Monoclinic In2BAsSb2 from first principles

This crystal was built from In2GaAsSb2 (Pm; itself made from InSb by substitution) by replacing Ga by B.

We optimised the atoms and lattice with plane-wave PBE in VASP, keeping the symmetry. For comparison we relaxed it with the machine-learned potential PET-MAD-S 1.6 and r2SCAN (VASP).

Computing times, on virtual CPUs of a shared server
Method | k-points | One run
PBE (VASP) | 4×6×3 | 4.7 min on 2 CPUs
r2SCAN (VASP) | 4×6×3 | 3.9 min on 8 CPUs
PET-MAD-S 1.6 | n/a | under 1 s on 1 CPU
One run is the wall time to compute the 12-atom cell from scratch, at fixed geometry with those k-points, plus any analysis of its bands, orbitals and charges, which differs between methods.

The crystal is monoclinic (Pm). Its primitive cell in fractional coordinates:
a, b, c = 7.509, 4.194, 10.524 Å; α, β, γ = 90°, 88.41°, 90°
B 0.5058 0.5 0.99
B 0.8197 0.5 0.6751
As 0.0003 0 0.2386
As 0.3797 0 0.9417
In 0.0216 0 0.9888
In 0.6768 0 0.3292
In 0.1596 0.5 0.3317
In 0.3313 0 0.6937
Sb 0.5013 0.5 0.2108
Sb 0.1165 0.5 0.6046
Sb 0.6902 0 0.5993
Sb 0.7973 0.5 0.8964

At 0 K, PET-MAD-S 1.6 finds no imaginary vibration in a supercell of 24 atoms. In PBE it is unstable against its elements.

Property | PBE | PET-MAD-S 1.6 | r2SCAN
Formation energy (eV/atom) | 0.195 | 0.091 | n/a
Volume per atom (Å³) | 27.61 | 26.53 | 26.90
Bulk modulus (GPa) | n/a | 57 | n/a

It has no band gap in PBE.